Relaxed structures: RuSn2

The amount of W in RuSn2 was varied, by putting it in place of one Sn atom in cells of 24 and 6 atoms. In each cell the atoms and the lattice relaxed.

RuSn2 (I4/mcm), relaxed in HSEsol+SOC (our DFT code):
{"group": "I4/mcm", "cell": {"a": 6.283, "c": 5.713}, "sites": [["Ru", "4a", 0, 0, 0.25], ["Sn", "8h", 0.1639, 0.3361, 0.5]]}

W substituting for Sn in RuSn2 (I4/mcm), 6.25% W, relaxed in r2SCAN (our DFT code):
{"group": "Imm2", "cell": {"a": 9.003, "b": 11.552, "c": 8.937}, "sites": [["Ru", "8e", 0.2437, 0.1226, 0.7449], ["Ru", "8e", 0.247, 0.1254, 0.248], ["Sn", "2a", 0, 0, 0.3653], ["Sn", "2b", 0, 0.5, 0.331], ["Sn", "2b", 0, 0.5, 0.6599], ["Sn", "4c", 0.1627, 0, 0.0003], ["Sn", "4c", 0.1665, 0.5, 0.998], ["Sn", "4d", 0, 0.2466, 0.1587], ["Sn", "4d", 0, 0.2511, 0.8294], ["Sn", "8e", 0.163, 0.2498, 0.4975], ["W", "2a", 0, 0, 0.7094]]}

W substituting for Sn in RuSn2 (I4/mcm), 6.25% W, relaxed in PBEsol (our DFT code):
{"group": "Imm2", "cell": {"a": 8.968, "b": 11.432, "c": 8.904}, "sites": [["Ru", "8e", 0.2442, 0.1228, 0.745], ["Ru", "8e", 0.2474, 0.1255, 0.2481], ["Sn", "2a", 0, 0, 0.3654], ["Sn", "2b", 0, 0.5, 0.3318], ["Sn", "2b", 0, 0.5, 0.6595], ["Sn", "4c", 0.162, 0, 0.0004], ["Sn", "4c", 0.1656, 0.5, 0.9979], ["Sn", "4d", 0, 0.2467, 0.1587], ["Sn", "4d", 0, 0.2507, 0.8302], ["Sn", "8e", 0.1626, 0.2499, 0.4976], ["W", "2a", 0, 0, 0.7063]]}

W substituting for Sn in RuSn2 (I4/mcm), 6.25% W, relaxed in r2SCAN+rVV10 (our DFT code):
{"group": "Imm2", "cell": {"a": 8.972, "b": 11.5, "c": 8.905}, "sites": [["Ru", "8e", 0.2442, 0.1228, 0.7451], ["Ru", "8e", 0.247, 0.1253, 0.248], ["Sn", "2a", 0, 0, 0.3653], ["Sn", "2b", 0, 0.5, 0.3315], ["Sn", "2b", 0, 0.5, 0.6597], ["Sn", "4c", 0.1624, 0, 0.0001], ["Sn", "4c", 0.166, 0.5, 0.9981], ["Sn", "4d", 0, 0.2467, 0.1586], ["Sn", "4d", 0, 0.2511, 0.8296], ["Sn", "8e", 0.1628, 0.2498, 0.4976], ["W", "2a", 0, 0, 0.7079]]}

W substituting for Sn in RuSn2 (I4/mcm), 6.25% W, relaxed in HSE06 (our DFT code):
{"group": "Imm2", "cell": {"a": 8.943, "b": 11.504, "c": 8.89}, "sites": [["Ru", "8e", 0.2428, 0.1224, 0.7449], ["Ru", "8e", 0.2469, 0.1254, 0.2481], ["Sn", "2a", 0, 0, 0.3632], ["Sn", "2b", 0, 0.5, 0.3308], ["Sn", "2b", 0, 0.5, 0.6603], ["Sn", "4c", 0.1629, 0, 0.0007], ["Sn", "4c", 0.1662, 0.5, 0.9978], ["Sn", "4d", 0, 0.2468, 0.1599], ["Sn", "4d", 0, 0.2515, 0.8292], ["Sn", "8e", 0.1641, 0.2501, 0.4975], ["W", "2a", 0, 0, 0.7081]]}

W substituting for Sn in RuSn2 (I4/mcm), 25% W, relaxed in r2SCAN (our DFT code):
6
Lattice="-3.1531 3.1531 2.8919 3.1531 -3.1531 2.8919 3.0756 3.0756 -2.8919" pbc="T T T"
Ru 2.963 2.963 -1.446
Sn 2.012 0.944 0
W 1.229 4.382 0
Ru 2.963 2.963 1.446
Sn 2.19 -0.963 2.892
Sn 0.944 2.012 2.892

W substituting for Sn in RuSn2 (I4/mcm), 25% W, relaxed in PBEsol (our DFT code):
6
Lattice="-3.1425 3.1425 2.8637 3.1425 -3.1425 2.8637 3.0656 3.0656 -2.8637" pbc="T T T"
Ru 2.953 2.953 -1.432
Sn 2.012 0.934 0
W 1.22 4.362 0
Ru 2.953 2.953 1.432
Sn 2.191 -0.952 2.864
Sn 0.934 2.012 2.864

W substituting for Sn in RuSn2 (I4/mcm), 25% W, relaxed in LDA (Quantum ESPRESSO):
6
Lattice="-3.1208 3.1208 2.8462 3.1208 -3.1208 2.8462 3.0414 3.0414 -2.8462" pbc="T T T"
Ru 2.93 2.93 -1.423
Sn 1.998 0.924 0
W 1.209 4.329 0
Ru 2.93 2.93 1.423
Sn 2.176 -0.945 2.846
Sn 0.924 1.998 2.846

W substituting for Sn in RuSn2 (I4/mcm), 25% W, relaxed in r2SCAN+rVV10 (our DFT code):
6
Lattice="-3.1439 3.1439 2.8801 3.1439 -3.1439 2.8801 3.0647 3.0647 -2.8801" pbc="T T T"
Ru 2.953 2.953 -1.44
Sn 2.009 0.937 0
W 1.219 4.363 0
Ru 2.953 2.953 1.44
Sn 2.187 -0.957 2.88
Sn 0.937 2.009 2.88

W substituting for Sn in RuSn2 (I4/mcm), 25% W, relaxed in HSE06 (our DFT code):
6
Lattice="-3.1322 3.1322 2.8788 3.1322 -3.1322 2.8788 3.063 3.063 -2.8788" pbc="T T T"
Ru 2.951 2.951 -1.439
Sn 2.004 0.945 0
W 1.228 4.36 0
Ru 2.951 2.951 1.439
Sn 2.173 -0.959 2.879
Sn 0.945 2.004 2.879

W substituting for Sn in RuSn2 (I4/mcm), 25% W, relaxed in HSEsol+SOC (our DFT code):
6
Lattice="-3.1139 3.1139 2.8562 3.1139 -3.1139 2.8562 3.0406 3.0406 -2.8562" pbc="T T T"
Ru 2.932 2.932 -1.428
Sn 1.994 0.936 0
W 1.212 4.326 0
Ru 2.932 2.932 1.428
Sn 2.156 -0.958 2.856
Sn 0.936 1.994 2.856
